Crystal record: Pb5HgSe6 (C2/m)

Pb5HgSe6 was built from Pb5CdSe6 (C2/m) by replacing Cd by Hg.

Method
Structure relaxed by HSE06 in our DFT code. Relaxed separately: r2SCAN (our DFT code) and the machine-learned potential PET-MAD-S 1.6.

Computing times, on virtual CPUs of a shared AMD EPYC server
Method | k-points | One run
HSE06 (our DFT code) | 5×5×4 | 92 s on 8 CPUs
HSE06 (VASP) | 2×2×2 | not given
r2SCAN (our DFT code) | 5×5×4 | 2.9 min on 1 CPU
LAK (VASP) | 5×5×4 | not given
HISS+SOC (our DFT code) | 3×3×2 | 3.5 min on 8 CPUs
PET-MAD-S 1.6 | n/a | under 1 s on 1 CPU
One run is the wall time to compute the 12-atom cell from scratch, at fixed geometry with those k-points, plus any analysis of its bands, orbitals and charges, which differs between methods. Semilocal runs correct the energies, forces and stresses of HSE06 (VASP) for a coarse k-mesh, and a single run's time leaves them out.

A machine-learned potential finds that this structure, once disturbed, distorts and gains at least 7 meV per atom. Spin-orbit coupling is left out of the properties listed below, though the crystal holds Hg and Pb.

Structure
data_Pb5HgSe6
_symmetry_space_group_name_H-M 'C2/m'
_symmetry_Int_Tables_number 12
_cell_length_a 7.496
_cell_length_b 12.87
_cell_length_c 7.533
_cell_angle_alpha 90
_cell_angle_beta 109.94
_cell_angle_gamma 90
loop_
_atom_site_label
_atom_site_fract_x
_atom_site_fract_y
_atom_site_fract_z
Se1 0.7415 0 0.2445
Se2 0.2643 0.1584 0.2635
Hg1 0 0.5 0.5
Pb1 0 0 0
Pb2 0 0.335 0
Pb3 0 0.1676 0.5

Stability
At 0 K, PBEsol in our DFT code finds it unstable against strain.

Properties
Method | Band gap (eV) | Formation energy (eV/atom) | Volume per atom (Å³) | Harmonic-mean electron mass (m_e)
HSE06 | 0.64 | −0.510 | 28.47 | n/a
r2SCAN | 0.34 | −0.572 | 28.54 | 0.180
PET-MAD-S 1.6 | n/a | −0.580 | 28.68 | n/a

In HSE06 the gap is indirect; the valence edge is mainly Se p and Pb s; the conduction edge is mainly Hg s and Pb p. Local-orbital LDA in the program CP2K disagrees on the band gap, giving 0.00 eV. PBEsol in our DFT code disagrees on the band gap, giving 0.06 eV. The tight-binding model GFN1-xTB has no result, as it failed a test of convergence.